Relaxed structures: CdIn2O4

In CdIn2O4, one In atom in 8 was replaced by Co or Cu. All runs used one cell of 28 atoms, in which the atoms and the lattice relaxed.

Co substituting for In in CdIn2O4 (Fd-3m), 1 in 8, relaxed in HSE06:
{"group": "P2/m", "cell": {"a": 6.394, "b": 6.456, "c": 9.071, "beta": 90.81}, "sites": [["Cd", "2m", 0.2478, 0, 0.6312], ["Cd", "2n", 0.2487, 0.5, 0.8823], ["Co", "1a", 0, 0, 0], ["In", "1d", 0.5, 0, 0], ["In", "1f", 0, 0.5, 0.5], ["In", "1h", 0.5, 0.5, 0.5], ["In", "4o", 0.2407, 0.248, 0.2445], ["O", "2m", 0.0149, 0, 0.2151], ["O", "2m", 0.4681, 0, 0.2357], ["O", "2n", 0.0218, 0.5, 0.263], ["O", "2n", 0.4694, 0.5, 0.2555], ["O", "4o", 0.227, 0.2072, 0.0072], ["O", "4o", 0.2492, 0.273, 0.4853]]}

Co substituting for In in CdIn2O4 (Fd-3m), 1 in 8, relaxed in PBEsol:
{"group": "P2/m", "cell": {"a": 6.398, "b": 6.456, "c": 9.07, "beta": 90.77}, "sites": [["Cd", "2m", 0.247, 0, 0.6317], ["Cd", "2n", 0.2478, 0.5, 0.8832], ["Co", "1a", 0, 0, 0], ["In", "1d", 0.5, 0, 0], ["In", "1f", 0, 0.5, 0.5], ["In", "1h", 0.5, 0.5, 0.5], ["In", "4o", 0.2409, 0.2481, 0.2446], ["O", "2m", 0.0134, 0, 0.2133], ["O", "2m", 0.4691, 0, 0.2365], ["O", "2n", 0.0209, 0.5, 0.2626], ["O", "2n", 0.4709, 0.5, 0.2542], ["O", "4o", 0.2243, 0.2061, 0.0062], ["O", "4o", 0.2493, 0.2716, 0.4858]]}

Co substituting for In in CdIn2O4 (Fd-3m), 1 in 8, relaxed in r2SCAN:
{"group": "P2/m", "cell": {"a": 6.402, "b": 6.468, "c": 9.082, "beta": 90.86}, "sites": [["Cd", "2m", 0.2474, 0, 0.6311], ["Cd", "2n", 0.2494, 0.5, 0.8829], ["Co", "1a", 0, 0, 0], ["In", "1d", 0.5, 0, 0], ["In", "1f", 0, 0.5, 0.5], ["In", "1h", 0.5, 0.5, 0.5], ["In", "4o", 0.2405, 0.2481, 0.2445], ["O", "2m", 0.0144, 0, 0.2151], ["O", "2m", 0.4681, 0, 0.2361], ["O", "2n", 0.0211, 0.5, 0.2629], ["O", "2n", 0.4695, 0.5, 0.2552], ["O", "4o", 0.2267, 0.2072, 0.0068], ["O", "4o", 0.2492, 0.2726, 0.4854]]}

Co substituting for In in CdIn2O4 (Fd-3m), 1 in 8, relaxed in r2SCAN+rVV10:
{"group": "P2/m", "cell": {"a": 6.38, "b": 6.448, "c": 9.051, "beta": 90.9}, "sites": [["Cd", "2m", 0.2471, 0, 0.631], ["Cd", "2n", 0.2499, 0.5, 0.8834], ["Co", "1a", 0, 0, 0], ["In", "1d", 0.5, 0, 0], ["In", "1f", 0, 0.5, 0.5], ["In", "1h", 0.5, 0.5, 0.5], ["In", "4o", 0.2403, 0.2481, 0.2445], ["O", "2m", 0.014, 0, 0.215], ["O", "2m", 0.4682, 0, 0.2363], ["O", "2n", 0.0205, 0.5, 0.2627], ["O", "2n", 0.4697, 0.5, 0.255], ["O", "4o", 0.2265, 0.2073, 0.0065], ["O", "4o", 0.2492, 0.2723, 0.4855]]}

Cu substituting for In in CdIn2O4 (Fd-3m), 1 in 8, spin-polarized, relaxed in HSE06:
{"group": "P2/m", "cell": {"a": 6.421, "b": 6.472, "c": 9.103, "beta": 90.7}, "sites": [["Cd", "2m", 0.2494, 0, 0.6291], ["Cd", "2n", 0.2501, 0.5, 0.8793], ["Cu", "1a", 0, 0, 0], ["In", "1d", 0.5, 0, 0], ["In", "1f", 0, 0.5, 0.5], ["In", "1h", 0.5, 0.5, 0.5], ["In", "4o", 0.2426, 0.2485, 0.2458], ["O", "2m", 0.0176, 0, 0.2218], ["O", "2m", 0.4688, 0, 0.236], ["O", "2n", 0.0229, 0.5, 0.2631], ["O", "2n", 0.4699, 0.5, 0.2582], ["O", "4o", 0.2354, 0.2131, 0.0088], ["O", "4o", 0.2493, 0.274, 0.4856]]}

Cu substituting for In in CdIn2O4 (Fd-3m), 1 in 8, spin-polarized, relaxed in PBEsol:
{"group": "P2/m", "cell": {"a": 6.426, "b": 6.478, "c": 9.097, "beta": 90.75}, "sites": [["Cd", "2m", 0.2488, 0, 0.629], ["Cd", "2n", 0.2512, 0.5, 0.8798], ["Cu", "1a", 0, 0, 0], ["In", "1d", 0.5, 0, 0], ["In", "1f", 0, 0.5, 0.5], ["In", "1h", 0.5, 0.5, 0.5], ["In", "4o", 0.2423, 0.2485, 0.2457], ["O", "2m", 0.0165, 0, 0.2225], ["O", "2m", 0.4695, 0, 0.2371], ["O", "2n", 0.0216, 0.5, 0.2625], ["O", "2n", 0.4705, 0.5, 0.2577], ["O", "4o", 0.236, 0.2142, 0.0081], ["O", "4o", 0.2493, 0.273, 0.4863]]}

Cu substituting for In in CdIn2O4 (Fd-3m), 1 in 8, spin-polarized, relaxed in r2SCAN:
{"group": "P2/m", "cell": {"a": 6.43, "b": 6.485, "c": 9.109, "beta": 90.77}, "sites": [["Cd", "2m", 0.2491, 0, 0.629], ["Cd", "2n", 0.2511, 0.5, 0.8797], ["Cu", "1a", 0, 0, 0], ["In", "1d", 0.5, 0, 0], ["In", "1f", 0, 0.5, 0.5], ["In", "1h", 0.5, 0.5, 0.5], ["In", "4o", 0.2422, 0.2485, 0.2457], ["O", "2m", 0.0171, 0, 0.2221], ["O", "2m", 0.4687, 0, 0.2365], ["O", "2n", 0.0222, 0.5, 0.2629], ["O", "2n", 0.4697, 0.5, 0.258], ["O", "4o", 0.2357, 0.2135, 0.0085], ["O", "4o", 0.2493, 0.2738, 0.4858]]}

Cu substituting for In in CdIn2O4 (Fd-3m), 1 in 8, spin-polarized, relaxed in r2SCAN+rVV10:
{"group": "P2/m", "cell": {"a": 6.408, "b": 6.467, "c": 9.076, "beta": 90.81}, "sites": [["Cd", "2m", 0.2488, 0, 0.629], ["Cd", "2n", 0.2517, 0.5, 0.8801], ["Cu", "1a", 0, 0, 0], ["In", "1d", 0.5, 0, 0], ["In", "1f", 0, 0.5, 0.5], ["In", "1h", 0.5, 0.5, 0.5], ["In", "4o", 0.2419, 0.2485, 0.2457], ["O", "2m", 0.0165, 0, 0.222], ["O", "2m", 0.4687, 0, 0.2367], ["O", "2n", 0.0217, 0.5, 0.2626], ["O", "2n", 0.4697, 0.5, 0.2578], ["O", "4o", 0.2353, 0.2134, 0.0081], ["O", "4o", 0.2493, 0.2735, 0.4859]]}
